Relaxed structures: IrCo5

A uniaxial stress strained IrCo5 along [100]. Positive strain is tensile. Indices refer to the conventional cell of the ordered crystal (C2/m). On the cubic axes of the simpler crystal in which Co and Ir aren't told apart, [100] is of the type <332>. The atoms and the rest of the lattice relaxed, so that the only stress is the imposed one.

IrCo5 (C2/m), +0.5% uniaxial strain along [100], spin-polarized, relaxed in PBEsol (VASP):
{"group": "C2/m", "cell": {"a": 8.333, "b": 2.536, "c": 6.967, "beta": 114.85}, "sites": [["Co", "2a", 0, 0, 0], ["Co", "4i", 0.1657, 0.5, 0.324], ["Co", "4i", 0.1693, 0.5, 0.8423], ["Ir", "2c", 0, 0, 0.5]]}

IrCo5 (C2/m), +1% uniaxial strain along [100], spin-polarized, relaxed in PBEsol (VASP):
{"group": "C2/m", "cell": {"a": 8.374, "b": 2.535, "c": 6.957, "beta": 114.9}, "sites": [["Co", "2a", 0, 0, 0], ["Co", "4i", 0.166, 0.5, 0.3242], ["Co", "4i", 0.1692, 0.5, 0.8424], ["Ir", "2c", 0, 0, 0.5]]}

IrCo5 (C2/m), +1.5% uniaxial strain along [100], spin-polarized, relaxed in PBEsol (VASP):
{"group": "C2/m", "cell": {"a": 8.416, "b": 2.534, "c": 6.946, "beta": 114.95}, "sites": [["Co", "2a", 0, 0, 0], ["Co", "4i", 0.1663, 0.5, 0.3245], ["Co", "4i", 0.1692, 0.5, 0.8425], ["Ir", "2c", 0, 0, 0.5]]}

IrCo5 (C2/m), +1.5% uniaxial strain along [100], other dimensions held, spin-polarized, relaxed in PBEsol (VASP):
{"group": "C2/m", "cell": {"a": 8.416, "b": 2.537, "c": 6.994, "beta": 115.12}, "sites": [["Co", "2a", 0, 0, 0], ["Co", "4i", 0.1658, 0.5, 0.3244], ["Co", "4i", 0.1694, 0.5, 0.8423], ["Ir", "2c", 0, 0, 0.5]]}
